Ba2La2Cr4O11 (Cmmm)

The starting structure is that of Ba2Nd2Fe4O11 (Cmmm), with Fe replaced by Cr, and Nd replaced by La.

Method
VASP relaxed the atoms and the lattice in PBE+U, with PBE PAW potentials (O, Cr_pv, Ba_sv_GW, La), a 520 eV cutoff, Gaussian smearing of 0.05 eV, U = 3.7 eV on Cr d and 3×3×6 k-points along the computed cell's own vectors. r2SCAN was run once at that geometry, with no U, from the same starting spins. Its potential for Cr has the 3p shell in the core. The spins are collinear and spin–orbit coupling is left out, so no moment has an orbital part. An atom's moment is the part within a sphere round it, so the atoms' moments needn't add up to the cell's. In a test, such moments on V to Ni lay typically 0.2 to 0.4 μB from measured ordered moments. In a test, a search of spin orders like the one below ended with antiparallel spins for three in four known antiferromagnets, and with parallel ones for seven in eight ferromagnets.

Computing times, on virtual CPUs of a shared server
Method | k-points | Work | Runs | Total CPU time
PBE+U (VASP) | 3×3×6 | 1 cell of 19 atoms, relaxed | 6 | 2.2 h
r2SCAN (VASP) | 3×3×6 | 1 cell of 19 atoms, fixed geometry | 1 | 44 min
A total includes any relaxation, mostly from another method's geometry, and further runs for band edges, spin states, other properties or references, whose cells and meshes can differ.

The PBE+U formation energy is against the pure elements, each relaxed by the same method but with no U on Cr. It includes the fitted corrections of Wang et al. (2021) that the Materials Project uses: −0.687 eV for each O and −1.999 eV for each Cr. In a test on known compounds, such values lay typically 0.05 eV per atom from measured enthalpies, and over 0.18 in one case of ten. It doesn't show whether the crystal is stable against other compounds.

Results
Property | Method and value
Net spin moment of the 19-atom cell | PBE+U gives 0.00 μB, r2SCAN gives 0.00 μB
Formation energy | PBE+U gives −2.914 eV/atom
Volume | PBE+U gives 13.21 Å³ per atom

In PBE+U the state given has antiparallel spins that cancel, and a gap at the computed k-points. Its spins started with sizes of 4 μB on Cr. The crystal was first relaxed from a start with parallel spins, and two other patterns of signs were then tried at that geometry. The lower lay 36 meV per atom of Cr below the first state, so it was relaxed in its turn and is the one given. The first had parallel spins, with a net moment of 12.00 μB for this cell. An order that wasn't tried may lie lower. The relaxation kept the symmetry of the atoms and their starting spins. Any distortions of under 0.02 Å were then averaged out.

Structure
The crystal is orthorhombic, Cmmm (No. 65), with a = 8.023 Å, b = 15.743 Å, c = 3.974 Å. These and the sites are of the conventional cell, and the computed one has 19 atoms.

Element | Site | Position | Spin moment in PBE+U (μB) | Spin moment in r2SCAN (μB)
O | 8p | 0.2445, 0.1086, 0 | 0.00 | 0.01
O | 4j | 0, 0.0980, 1/2 | −0.02 | 0.00
O | 4j | 0, 0.3841, 1/2 | −0.01 | −0.03
O | 4i | 0, 0.2481, 0 | −0.01 | 0.00
O | 2b | 0, 1/2, 0 | −0.01 | −0.04
Cr | 4i | 0, 0.1266, 0 | 2.89 | 2.79
Cr | 4i | 0, 0.3759, 0 | −2.84 | −2.75
Ba | 4f | 1/4, 1/4, 1/2 | 0.00 | 0.00
La | 4h | 0.2724, 0, 1/2 | 0.00 | 0.00